Crystal record: SnGe3S6Se2 (P1)

SnGe3S6Se2 was modelled from Sn2S3Se (C2; itself made from SnS2 by substitution) by replacing 75% of the Sn by Ge in an ordered pattern.

We optimised the atoms and lattice with plane-wave r2SCAN in our DFT code. We then ran the hybrid PBE0@PBE (GPAW) on the result. For comparison we relaxed it with PBEsol (our DFT code).

Computing times, on virtual CPUs of a shared Intel Xeon (Granite Rapids) server
Method | k-points | One run
r2SCAN (our DFT code) | 4×4×3 | 2.1 min on 2 CPUs
PBEsol (our DFT code) | 4×4×3 | 2.7 min on 1 CPU
r2SCAN+D3(BJ) (our DFT code) | 4×4×3 | 84 s on 1 CPU
PBE0@PBE (GPAW) | 2×2×2 | not given
One run is the wall time to compute the 12-atom cell from scratch, at fixed geometry with those k-points, plus any analysis of its bands, orbitals and charges, which differs between methods.

The formation energy's elemental references include the S8 molecule.

Triclinic, P1 (No. 1), with a = 6.166 Å, b = 6.274 Å, c = 8.263 Å, α = 88.5°, β = 90.0°, γ = 83.2°
S (0.419, 0.078, 0.681), (0.919, 0.590, 0.204), (0.459, 0.558, 0.449), (0.919, 0.056, 0.954), (0.447, 0.048, 0.192), (0.963, 0.550, 0.667)
Se (0.441, 0.539, 0.927), (0.939, 0.076, 0.433)
Sn (0.305, 0.936, 0.938)
Ge (0.816, 0.447, 0.438), (0.319, 0.430, 0.676), (0.803, 0.943, 0.193)

Property | r2SCAN | PBE0@PBE | PBEsol
Band gap (eV) | 2.42 | 3.72 | 1.80
Formation energy (eV/atom) | −0.398 | n/a | −0.311
Volume per atom (Å³) | 26.44 | n/a | 25.46
Mean static permittivity | 8.5 | n/a | 10.0
Bulk modulus (GPa) | n/a | n/a | 18
Harmonic-mean electron mass (m_e) | 0.485 | n/a | 0.366

In r2SCAN the gap is direct in this ordered cell; the valence edge is mainly S p and Se p; the conduction edge is mainly S p and Sn s.

At 0 K, r2SCAN finds no imaginary vibration at the zone centre.